Relaxed structures: InGa5Se6

Sheets with different numbers of (001) layers were taken from layered InGa5Se6, stacked as in the bulk. Indices refer to the conventional cell of the ordered crystal (Cm). On the hexagonal axes of the simpler crystal in which In and Ga aren't told apart, (001) is of the type {0001}. Each sheet stands free in vacuum, and its atoms and in-plane lattice relaxed.

InGa5Se6 (Cm), relaxed in PBE+D3(BJ) (GPAW):
{"group": "Cm", "cell": {"a": 6.62, "b": 11.464, "c": 8.309, "beta": 105.38}, "sites": [["Ga", "2a", 0.1098, 0.5, 0.8306], ["Ga", "4b", 0.1162, 0.1666, 0.8477], ["Ga", "4b", 0.2187, 0.1667, 0.1558], ["In", "2a", 0.2172, 0.5, 0.1531], ["Se", "2a", 0.2261, 0, 0.696], ["Se", "2a", 0.4183, 0, 0.3092], ["Se", "4b", 0.2354, 0.3307, 0.6966], ["Se", "4b", 0.445, 0.3245, 0.3085]]}

A sheet of InGa5Se6 (Cm), 1 layer, relaxed in r2SCAN+D3(BJ) (VASP):
12
Lattice="6.5762 -0.0005 0 -3.2877 5.6954 0 0 0 17.9116" pbc="T T F"
Se 4.451 0.115 6.531
Se 1.163 1.783 6.531
Se 4.251 3.796 6.531
Ga 0 0 7.739
Ga 3.288 1.898 7.739
In 0 3.797 7.752
Ga 0 0 10.191
Ga 3.288 1.898 10.191
Ga 0 3.797 10.329
Se 4.402 0.031 11.379
Se 1.114 1.867 11.379
Se 4.349 3.796 11.379

A sheet of InGa5Se6 (Cm), 1 layer, relaxed in PBE+D3(BJ) (GPAW):
12
Lattice="6.6135 -0.0005 0 -3.3063 5.7277 0 0 0 17.9116" pbc="T T F"
Se 4.47 0.105 6.496
Se 1.163 1.804 6.496
Se 4.288 3.818 6.496
Ga 0 0 7.729
Ga 3.307 1.909 7.729
In 0 3.818 7.746
Ga 0 0 10.2
Ga 3.307 1.909 10.2
Ga 0 3.818 10.332
Se 4.427 0.031 11.416
Se 1.121 1.877 11.416
Se 4.373 3.818 11.416

A sheet of InGa5Se6 (Cm), 2 layers, relaxed in r2SCAN+D3(BJ) (VASP):
24
Lattice="6.5776 0 0 -3.288 5.6968 0 0 0 25.9186" pbc="T T F"
Se 4.44 0.096 6.47
Se 1.15 1.769 6.471
Se 4.246 3.779 6.471
Ga 3.278 1.882 7.674
In -0.009 3.782 7.699
Ga 3.28 5.678 7.674
Ga 3.275 1.876 10.125
Ga 3.277 5.673 10.125
Ga -0.012 3.776 10.276
Se 4.393 0.014 11.315
Se 1.101 1.843 11.315
Se 4.335 3.774 11.315
Se 3.172 1.922 14.605
Se 0.08 3.936 14.602
Se -3.209 5.607 14.605
Ga 2.205 0.024 15.808
In -1.081 1.924 15.822
Ga 2.207 3.821 15.808
Ga 2.209 0.026 18.258
Ga 2.207 3.825 18.258
Ga -1.079 1.928 18.396
Se 3.269 1.926 19.444
Se 0.035 3.857 19.448
Se -3.254 5.693 19.444

A sheet of InGa5Se6 (Cm), 2 layers, relaxed in PBE+D3(BJ) (GPAW):
24
Lattice="6.6163 -0.0002 0 -3.3075 5.7302 0 0 0 25.9186" pbc="T T F"
Se 4.471 0.104 6.488
Se 1.162 1.805 6.489
Se 4.291 3.819 6.489
Ga 3.307 1.909 7.72
In 0.001 3.821 7.74
Ga 3.309 5.729 7.72
Ga 3.308 1.909 10.189
Ga -3.308 5.73 10.189
Ga 0.001 3.821 10.325
Se 4.431 0.034 11.404
Se 1.119 1.878 11.402
Se 4.375 3.817 11.402
Se 3.193 1.916 14.518
Se 0.063 3.929 14.514
Se -3.245 5.633 14.518
Ga 2.209 0.005 15.745
Ga 2.209 3.826 15.745
In -1.099 1.917 15.763
Ga 2.21 0.004 18.215
Ga 2.208 3.826 18.215
Ga -1.098 1.917 18.347
Se 3.275 1.916 19.429
Se 0.022 3.858 19.433
Se -3.286 5.705 19.429
